Relaxed structures: Li7NbO6

In Li7NbO6, every Nb atom was replaced by Sb, Ta or Bi. Each began in the structure of Li7NbO6, and the atoms and the lattice relaxed within its symmetry.

Li7BiO6 (R3), held on the lattice of Li7NbO6, relaxed in PBEsol:
{"group": "R3", "cell": {"a": 5.521, "c": 14.535}, "sites": [["Bi", "3a", 0, 0, 0.9994], ["Li", "3a", 0, 0, 0.6545], ["Li", "9b", 0.0107, 0.3884, 0.1152], ["Li", "9b", 0.0123, 0.7291, 0.2166], ["O", "9b", 0.0395, 0.6793, 0.7522], ["O", "9b", 0.044, 0.338, 0.5817]]}
